Computed properties of Ca3Pd4Sn2 (C2/m)

The starting structure is a calculated one from the Alexandria database (agm003338710).

The geometry is from r2SCAN (our DFT code, 500 eV cutoff) under symmetry constraints. Single-point runs followed with the hybrid HSE06 (our DFT code). Values from PBEsol (our DFT code) and the machine-learned potential SevenNet-l3i5 follow a separate relaxation.

Computing times, on virtual CPUs of a shared AMD EPYC server
Method | k-points | One run
r2SCAN (our DFT code) | 8×8×4 | 1.9 min on 1 CPU
r2SCAN (VASP) | 8×8×4 | not given
PBEsol (our DFT code) | 8×8×4 | 71 s on 1 CPU
r2SCAN+SOC (our DFT code) | 8×8×4 | 72 s on 4 CPUs
HSE06 (our DFT code) | 8×8×4 | 2.7 min on 8 CPUs
HISS (our DFT code) | 8×8×4 | 74 s on 8 CPUs
SevenNet-l3i5 | n/a | under 1 s on 1 CPU
One run is the wall time to compute the 9-atom cell from scratch, at fixed geometry with those k-points, plus any analysis of its bands, orbitals and charges, which differs between methods.

HSE06 tends to make a metal's bands too wide and its moments too large, so a GGA is often nearer to measurement. The density of states is a broadened average over interpolated bands, and can be 20% or more from the value at the Fermi level itself.

Property | r2SCAN | HSE06 | PBEsol | SevenNet-l3i5
Formation energy (eV/atom) | −0.777 | n/a | −0.748 | −0.766
Volume per atom (Å³) | 22.66 | n/a | 22.09 | 23.11
Bulk modulus (GPa) | n/a | n/a | 68 | 63
Density of states at E_F (states/eV per atom) | 0.41 | 0.34 | 0.43 | n/a
Shear modulus (GPa) | n/a | n/a | 27 | 21
Debye temperature from elasticity (K) | n/a | n/a | 240 | 216
Highest phonon at Γ (cm⁻¹) | n/a | n/a | 217 | 195

It has no band gap in r2SCAN, and the states at the Fermi level are mainly Sn p and Pd d. It has none in HSE06 or HISS either. With 10×10×5 k-points in place of 8×8×4, r2SCAN gives a density of states at E_F of 0.48 states/eV per atom.

At 0 K, PBEsol finds no imaginary vibration at the zone centre.

The crystal is monoclinic (C2/m). Its primitive cell in POSCAR format:
Ca3Pd4Sn2
1.0
5.1774 -2.2646 -0.0273
5.1774 2.2646 -0.0273
-1.15 0 8.7037
Ca Pd Sn
3 4 2
Direct
0 0 0
0.375 0.375 0.6117
0.625 0.625 0.3883
0.0877 0.0877 0.6329
0.9123 0.9123 0.3671
0.2729 0.2729 0.9129
0.7271 0.7271 0.0871
0.3191 0.3191 0.2226
0.6809 0.6809 0.7774